Monoclinic Mg2Sn2PAs3 from first principles

The starting structure is a calculated one from the Open Quantum Materials Database.

How was it computed?
The geometry is from r2SCAN (our DFT code, 500 eV cutoff) under symmetry constraints. Values from the hybrid HSE06 (our DFT code) and PBEsol (our DFT code) follow a separate relaxation.

Computing times, on virtual CPUs of a shared AMD EPYC server
Method | k-points | One run
r2SCAN (our DFT code) | 5×5×5 | 2 min on 1 CPU
r2SCAN (VASP) | 5×5×5 | not given
PBEsol (our DFT code) | 5×5×5 | 70 s on 1 CPU
LAK (VASP) | 5×5×5 | not given
MGGAC (VASP) | 5×5×5 | not given
PBEsol0 (VASP) | 3×3×3 | not given
HSE06 (our DFT code) | 3×3×3 | 2.4 min on 1 CPU
One run is the wall time to compute the 8-atom cell from scratch, at fixed geometry with those k-points, plus any analysis of its bands, orbitals and charges, which differs between methods. Semilocal runs correct the energies, forces and stresses of HSE06 (our DFT code) for a coarse k-mesh, and a single run's time leaves them out.

The formation energy's elemental references include orthorhombic P. The HSE06 k-mesh is coarse, which can put its gap about 0.05 eV off.

Where are the atoms?
data_Mg2Sn2PAs3
_symmetry_space_group_name_H-M 'C2'
_symmetry_Int_Tables_number 5
_cell_length_a 13.24
_cell_length_b 6.061
_cell_length_c 6.024
_cell_angle_alpha 90
_cell_angle_beta 116.84
_cell_angle_gamma 90
loop_
_atom_site_label
_atom_site_fract_x
_atom_site_fract_y
_atom_site_fract_z
Mg1 0.1211 0.0012 0.8631
P1 0 0.7504 0.5
As1 0 0.2594 0
As2 0.2499 0.759 0.2472
Sn1 0.3758 0.0118 0.6222

What does the calculation predict?
Band gap (eV): r2SCAN gives 1.16, HSE06 gives 1.45, PBEsol gives 0.65
Formation energy (eV/atom): r2SCAN gives −0.417, HSE06 gives −0.395, PBEsol gives −0.276
Volume per atom (Å³): r2SCAN gives 26.96, HSE06 gives 26.95, PBEsol gives 26.80
Bulk modulus (GPa): PBEsol gives 53
Harmonic-mean electron mass (m_e): r2SCAN gives 0.108, HSE06 gives 0.107, PBEsol gives 0.068

In r2SCAN the gap is direct; the valence edge is mainly As p. MGGAC in the program VASP disagrees on the band gap, giving 1.97 eV. The hybrid PBEsol0 in the program VASP disagrees on the band gap, giving 1.95 eV.

What is known of its stability?
At 0 K, r2SCAN finds no imaginary vibration at the zone centre.